Relaxed structures: CoPS

In CoPS, one Co atom in 8 was replaced by Fe, Ni or Pt. All runs used one cell of 24 atoms, in which the atoms and the lattice relaxed.

CoPS (Pca21), relaxed in r2SCAN:
{"group": "Pca2_1", "cell": {"a": 5.401, "b": 5.423, "c": 5.39}, "sites": [["Co", "4a", 0.0043, 0.7536, 0.0001], ["P", "4a", 0.1153, 0.8693, 0.3835], ["S", "4a", 0.1142, 0.3627, 0.112]]}

Fe substituting for Co in CoPS (Pca21), 1 in 8, spin-polarized, relaxed in r2SCAN:
24
Lattice="-5.4191 -0.0006 -5.408 5.4088 -0.01 -5.3976 -0.0004 -5.4414 -5.4081" pbc="T T T"
P 0.628 -4.736 -14.122
S -0.626 -3.477 -12.901
P -3.322 -4.75 -11.438
P 2.073 -4.739 -11.435
Co 0.017 -4.107 -10.808
S -2.091 -3.476 -10.206
S 3.302 -3.47 -10.199
S 0.608 -1.984 -10.205
P 0.618 -4.734 -8.74
P -2.09 -0.716 -8.738
Co -2.733 -4.103 -8.107
Co 2.679 -4.109 -8.103
Co -0.032 -1.344 -8.105
S -0.632 -3.469 -7.52
S -3.329 -1.976 -7.505
S 2.081 -1.983 -7.497
P -0.628 -0.71 -6.033
P 4.786 -0.736 -6.045
Fe 0.019 -4.092 -5.411
Co -2.685 -1.345 -5.405
Co 2.726 -1.349 -5.402
S 0.614 -1.961 -4.793
P -2.087 -0.714 -3.331
Co -0.026 -1.344 -2.705

Fe substituting for Co in CoPS (Pca21), 1 in 8, spin-polarized, relaxed in PBEsol:
24
Lattice="-5.3465 -0.0003 -5.3368 5.348 0.0022 -5.3382 -0.0005 -5.3646 -5.3365" pbc="T T T"
P 0.63 -4.669 -13.976
S -0.617 -3.407 -12.728
P -3.3 -4.68 -11.301
P 2.042 -4.673 -11.306
Co 0.016 -4.028 -10.674
S -2.048 -3.411 -10.063
S 3.291 -3.408 -10.062
S 0.62 -1.957 -10.067
P 0.629 -4.673 -8.64
P -2.043 -0.691 -8.639
Co -2.688 -4.03 -8.005
Co 2.66 -4.03 -8.006
Co -0.014 -1.333 -8.006
S -0.623 -3.405 -7.402
S -3.291 -1.957 -7.396
S 2.053 -1.957 -7.395
P -0.629 -0.686 -5.969
P 4.718 -0.688 -5.973
Fe 0.014 -4.013 -5.347
Co -2.657 -1.338 -5.337
Co 2.688 -1.338 -5.339
S 0.619 -1.951 -4.727
P -2.046 -0.695 -3.297
Co -0.014 -1.336 -2.67

Ni substituting for Co in CoPS (Pca21), 1 in 8, relaxed in r2SCAN:
24
Lattice="-5.4136 0.0034 -5.4049 5.4152 0.0042 -5.4064 0.0004 -5.4336 -5.4018" pbc="T T T"
P 0.639 -4.729 -14.105
S -0.623 -3.452 -12.911
P -3.295 -4.734 -11.449
P 2.091 -4.715 -11.436
Co 0.026 -4.093 -10.812
S -2.089 -3.453 -10.202
S 3.309 -3.444 -10.191
S 0.621 -1.964 -10.205
P 0.62 -4.717 -8.736
P -2.085 -0.704 -8.736
Co -2.734 -4.092 -8.105
Co 2.678 -4.094 -8.105
Co -0.025 -1.331 -8.108
S -0.632 -3.447 -7.521
S -3.326 -1.967 -7.502
S 2.087 -1.965 -7.503
P 4.782 -0.739 -6.051
P -0.621 -0.712 -6.035
Ni 0.029 -4.101 -5.402
Co -2.683 -1.334 -5.405
Co 2.733 -1.332 -5.406
S 0.632 -1.95 -4.789
P -2.085 -0.708 -3.332
Co -0.026 -1.335 -2.703

Ni substituting for Co in CoPS (Pca21), 1 in 8, relaxed in PBEsol:
24
Lattice="-5.3503 0.0012 -5.3426 5.3537 0.0055 -5.346 -0.0005 -5.3672 -5.3409" pbc="T T T"
P 0.645 -4.683 -13.956
S -0.627 -3.397 -12.751
P -3.267 -4.687 -11.329
P 2.054 -4.666 -11.318
Co 0.017 -4.031 -10.692
S -2.051 -3.398 -10.072
S 3.283 -3.387 -10.061
S 0.627 -1.955 -10.075
P 0.625 -4.67 -8.649
P -2.048 -0.687 -8.648
Co -2.694 -4.031 -8.015
Co 2.655 -4.031 -8.015
Co -0.015 -1.328 -8.019
S -0.638 -3.391 -7.423
S -3.299 -1.957 -7.403
S 2.052 -1.953 -7.405
P -0.626 -0.693 -5.978
P 4.714 -0.721 -5.995
Ni 0.019 -4.038 -5.344
Co -2.66 -1.332 -5.346
Co 2.694 -1.327 -5.348
S 0.639 -1.938 -4.72
P -2.047 -0.69 -3.305
Co -0.018 -1.331 -2.675

Pt substituting for Co in CoPS (Pca21), 1 in 8, relaxed in r2SCAN:
24
Lattice="-5.462 0.0025 -5.4526 5.4461 -0.0114 -5.4367 -0.001 -5.4811 -5.4491" pbc="T T T"
P 0.638 -4.797 -14.144
S -0.647 -3.49 -13.007
P -3.258 -4.794 -11.559
P 2.082 -4.774 -11.528
Co 0.015 -4.143 -10.898
S -2.111 -3.488 -10.285
S 3.256 -3.472 -10.256
S 0.615 -2.001 -10.279
P 0.618 -4.766 -8.816
P -2.114 -0.719 -8.806
Co -2.764 -4.137 -8.174
Co 2.692 -4.143 -8.169
Co -0.041 -1.349 -8.166
S -0.662 -3.467 -7.647
S -3.363 -1.989 -7.564
S 2.086 -2.003 -7.551
P 4.795 -0.825 -6.098
P -0.636 -0.713 -6.085
Pt 0.044 -4.157 -5.438
Co -2.701 -1.344 -5.45
Co 2.746 -1.349 -5.44
S 0.644 -1.9 -4.807
P -2.108 -0.719 -3.358
Co -0.031 -1.34 -2.726

Pt substituting for Co in CoPS (Pca21), 1 in 8, relaxed in PBEsol:
24
Lattice="-5.4001 0.0016 -5.3909 5.3847 -0.0106 -5.3755 -0.0016 -5.4135 -5.3877" pbc="T T T"
P 0.644 -4.749 -13.985
S -0.653 -3.432 -12.843
P -3.223 -4.746 -11.443
P 2.044 -4.725 -11.411
Co 0.007 -4.077 -10.778
S -2.073 -3.433 -10.155
S 3.222 -3.414 -10.125
S 0.621 -1.99 -10.148
P 0.624 -4.715 -8.728
P -2.077 -0.702 -8.718
Co -2.724 -4.074 -8.085
Co 2.671 -4.078 -8.082
Co -0.033 -1.346 -8.077
S -0.67 -3.409 -7.556
S -3.34 -1.981 -7.462
S 2.047 -1.994 -7.45
P 4.726 -0.815 -6.043
P -0.641 -0.692 -6.029
Pt 0.036 -4.095 -5.38
Co -2.677 -1.341 -5.39
Co 2.706 -1.345 -5.381
S 0.652 -1.879 -4.737
P -2.072 -0.701 -3.331
Co -0.022 -1.336 -2.7
